Trigonal ScNiPt3Au from first principles

ScNiPt3Au was modelled from ScNi4Au (F-43m) by replacing 75% of the Ni by Pt in an ordered pattern.

The geometry is from r2SCAN (500 eV cutoff) under symmetry constraints. Values from the hybrid HSE06, PBEsol and the machine-learned potential MACE-MPA-0 follow a separate relaxation.

Computing times, on virtual CPUs of a shared AMD EPYC server
Method | k-points | One run
r2SCAN | 10×10×10 | 2.1 min on 1 CPU
PBEsol | 10×10×10 | 74 s on 1 CPU
r2SCAN+rVV10 | 10×10×10 | 60 s on 1 CPU
HSE06 | 8×8×8 | 2 min on 8 CPUs
MACE-MPA-0 | n/a | under 1 s on 1 CPU
PBEsol+DMFT (w2dynamics) | 10×10×10 | not given
One run is the wall time to compute the 6-atom cell from scratch, at fixed geometry with those k-points, plus any analysis of its bands, orbitals and charges, which differs between methods. DMFT's k-points and times are for primitive cells, which can have fewer atoms, and one run covers its bands and all the iterations of its loop.

The properties listed below are for a state with no moment on Ni. HSE06 tends to make a metal's bands too wide and its moments too large, so a GGA is often nearer to measurement. The density of states is a broadened average over interpolated bands, and can be 20% or more from the value at the Fermi level itself.

The crystal is trigonal (R3m). Its primitive cell in extended XYZ format, in Å:
6
Lattice="0.2001 3.5338 3.5338 3.7339 0 3.7339 3.7339 3.7339 0" pbc="T T T"
Sc 7.459 3.743 3.743
Pt 4.741 2.727 4.59
Pt 4.741 4.59 2.727
Pt 2.878 2.727 2.727
Ni 2.979 4.489 4.489
Au 5.757 5.444 5.444

At 0 K, PBEsol finds no imaginary vibration at the zone centre.

Property | r2SCAN | HSE06 | PBEsol | MACE-MPA-0
Formation energy (eV/atom) | −0.631 | −0.666 | −0.581 | −0.581
Volume per atom (Å³) | 15.96 | 15.90 | 15.67 | 16.35
Bulk modulus (GPa) | 198 | n/a | 207 | 165
Density of states within 0.4 eV of E_F (states/eV per atom) | 0.64 | 0.43 | 0.71 | n/a
Shear modulus (GPa) | 78 | n/a | 84 | 60
Debye temperature from elasticity (K) | 299 | n/a | 309 | 264

It has no band gap in r2SCAN, and the states at the Fermi level are mainly Pt d and Ni d. It has none in HSE06 either. Dynamical mean-field theory (PBEsol+DMFT in w2dynamics; U = 8.5 eV and J = 0.93 eV on Ni d) describes the paramagnet at 600 K. Such results depend on U and J. The paramagnet is a Fermi liquid. It has a mass enhancement of 1.3 and no large unscreened d moment.